Relaxed structures: NaBiS2

Biaxial strain was applied to NaBiS2 in the (001) plane. Positive strain is tensile. The atoms and the rest of the lattice relaxed, so that the only stress is the imposed one.

NaBiS2 (I41/amd), -2% biaxial strain in the (001) plane, relaxed in PBEsol (VASP):
{"group": "I4_1/amd", "origin": 2, "cell": {"a": 5.509, "c": 11.723}, "sites": [["Bi", "4b", 0, 0.25, 0.375], ["Na", "4a", 0, 0.25, 0.875], ["S", "8e", 0, 0.25, 0.1361]]}

NaBiS2 (I41/amd), -1% biaxial strain in the (001) plane, relaxed in PBEsol (VASP):
{"group": "I4_1/amd", "origin": 2, "cell": {"a": 5.565, "c": 11.663}, "sites": [["Bi", "4b", 0, 0.25, 0.375], ["Na", "4a", 0, 0.25, 0.875], ["S", "8e", 0, 0.25, 0.1351]]}

NaBiS2 (I41/amd), +2% biaxial strain in the (001) plane, other dimensions held, relaxed in PBEsol (VASP):
{"group": "I4_1/amd", "origin": 2, "cell": {"a": 5.734, "c": 11.611}, "sites": [["Bi", "4b", 0, 0.25, 0.375], ["Na", "4a", 0, 0.25, 0.875], ["S", "8e", 0, 0.25, 0.1344]]}
